Relaxed structures: HfTiN

One point defect at a time was put into HfTiN: Hf vacancy; Ti-on-Hf antisite; Ti interstitial. The perfect cell has 27 atoms. Its lattice was held, and the atoms relaxed.

HfTiN (P3m1), relaxed in PBEsol:
{"group": "P3m1", "cell": {"a": 3.103, "c": 4.933}, "sites": [["Hf", "1a", 0, 0, 0], ["N", "1c", "2/3", "1/3", 0.7358], ["Ti", "1b", "1/3", "2/3", 0.5124]]}

A neutral Hf vacancy in HfTiN (P3m1), 27-atom cell, relaxed in r2SCAN:
{"group": "R3m", "cell": {"a": 9.375, "c": 14.895}, "sites": [["Hf", "3a", 0, 0, 0.3319], ["Hf", "3a", 0, 0, 0.6678], ["Hf", "18c", 0.0016, 0.3384, 0.6676], ["N", "9b", 0.1014, 0.5507, 0.7585], ["N", "9b", 0.1041, 0.5521, 0.4198], ["N", "9b", 0.1094, 0.5547, 0.087], ["Ti", "9b", 0.2133, 0.1067, 0.1603], ["Ti", "9b", 0.219, 0.1095, 0.4987], ["Ti", "9b", 0.2211, 0.4422, 0.4926]]}

A neutral Hf vacancy in HfTiN (P3m1), 27-atom cell, relaxed in PBEsol:
{"group": "R3m", "cell": {"a": 9.31, "c": 14.799}, "sites": [["Hf", "3a", 0, 0, 0.3328], ["Hf", "3a", 0, 0, 0.6681], ["Hf", "18c", 0.002, 0.3385, 0.6678], ["N", "9b", 0.1026, 0.5513, 0.7585], ["N", "9b", 0.1048, 0.5524, 0.4205], ["N", "9b", 0.1094, 0.5547, 0.0872], ["Ti", "9b", 0.214, 0.107, 0.1593], ["Ti", "9b", 0.2183, 0.1091, 0.498], ["Ti", "9b", 0.2213, 0.4426, 0.4924]]}

A neutral Ti-on-Hf antisite in HfTiN (P3m1), 27-atom cell, relaxed in r2SCAN:
{"group": "R3m", "cell": {"a": 9.375, "c": 14.895}, "sites": [["Hf", "3a", 0, 0, 0.3332], ["Hf", "3a", 0, 0, 0.6668], ["Hf", "18c", 0.0005, 0.3316, 0.9993], ["N", "9b", 0.1093, 0.2187, 0.0861], ["N", "9b", 0.11, 0.555, 0.0875], ["N", "9b", 0.1105, 0.5552, 0.4214], ["Ti", "3a", 0, 0, 0.0078], ["Ti", "9b", 0.2203, 0.1101, 0.1622], ["Ti", "9b", 0.2216, 0.4432, 0.1629], ["Ti", "9b", 0.222, 0.4439, 0.4972]]}

A neutral Ti-on-Hf antisite in HfTiN (P3m1), 27-atom cell, relaxed in PBEsol:
{"group": "R3m", "cell": {"a": 9.31, "c": 14.799}, "sites": [["Hf", "3a", 0, 0, 0.3337], ["Hf", "3a", 0, 0, 0.6671], ["Hf", "18c", 0.0004, 0.3316, 0.9995], ["N", "9b", 0.1093, 0.2186, 0.0864], ["N", "9b", 0.1099, 0.5549, 0.0878], ["N", "9b", 0.1105, 0.5553, 0.4218], ["Ti", "3a", 0, 0, 0.0091], ["Ti", "9b", 0.2208, 0.1104, 0.1616], ["Ti", "9b", 0.2214, 0.4427, 0.1621], ["Ti", "9b", 0.2221, 0.4441, 0.4965]]}

A neutral Ti interstitial in HfTiN (P3m1), 27-atom cell, relaxed in r2SCAN:
{"group": "R3m", "cell": {"a": 9.375, "c": 14.895}, "sites": [["Hf", "9b", 0.2191, 0.1095, 0.7814], ["Hf", "9b", 0.2205, 0.441, 0.7771], ["Hf", "9b", 0.2215, 0.443, 0.114], ["N", "3a", 0, 0, 0.1812], ["N", "3a", 0, 0, 0.5352], ["N", "3a", 0, 0, 0.8697], ["N", "18c", 0.0055, 0.3366, 0.5336], ["Ti", "3a", 0, 0, 0.3102], ["Ti", "9b", 0.0603, 0.5301, 0.9455], ["Ti", "9b", 0.1082, 0.2163, 0.611], ["Ti", "9b", 0.1092, 0.5546, 0.6098]]}

A neutral Ti interstitial in HfTiN (P3m1), 27-atom cell, relaxed in PBEsol:
{"group": "R3m", "cell": {"a": 9.31, "c": 14.799}, "sites": [["Hf", "9b", 0.2194, 0.1097, 0.7811], ["Hf", "9b", 0.2203, 0.4406, 0.778], ["Hf", "9b", 0.2211, 0.4421, 0.1144], ["N", "3a", 0, 0, 0.1824], ["N", "3a", 0, 0, 0.5351], ["N", "3a", 0, 0, 0.8699], ["N", "18c", 0.0064, 0.3377, 0.5339], ["Ti", "3a", 0, 0, 0.3121], ["Ti", "9b", 0.0613, 0.5307, 0.9446], ["Ti", "9b", 0.1086, 0.2173, 0.6099], ["Ti", "9b", 0.1098, 0.5549, 0.6093]]}
